Trigonal Ag4AsF from first principles

Ag4AsF was derived from Na4AsF (R-3m; itself made from Na2O by substitution) by replacing Na by Ag.

The geometry is from PBEsol (VASP, 520 eV cutoff) under symmetry constraints. Values from the machine-learned potential PET-MAD-S 1.6 follow a separate relaxation.

Computing times, on virtual CPUs of a shared server
Method | k-points | One run
PBEsol (VASP) | 9×9×9 | 2.1 min on 6 CPUs
rSCAN (VASP) | 9×9×9 | 20 min on 4 CPUs
PET-MAD-S 1.6 | n/a | under 1 s on 1 CPU
One run is the wall time to compute the 6-atom cell from scratch, at fixed geometry with those k-points, plus any analysis of its bands, orbitals and charges, which differs between methods.

A machine-learned potential finds that this structure, once disturbed, distorts and gains at least 79 meV per atom. The density of states is a broadened average over interpolated bands, and can be 20% or more from the value at the Fermi level itself.

The crystal is trigonal, R-3m (No. 166, hexagonal axes), with a = 4.753 Å, c = 15.286 Å. Its sites are F 3a (0, 0, 0); Ag 6c (0, 0, 0.3297), 6c (0, 0, 0.1515); As 3b (0, 0, 1/2).

At 0 K, PET-MAD-S 1.6 finds it unstable, with imaginary vibration at the zone centre (down to 30i cm⁻¹).

Property | Method and value
Formation energy (eV/atom) | PBEsol gives −0.190, PET-MAD-S 1.6 gives −0.270
Volume per atom (Å³) | PBEsol gives 16.61, PET-MAD-S 1.6 gives 17.32
Density of states at E_F (states/eV per atom) | PBEsol gives 0.18

It has no band gap in PBEsol.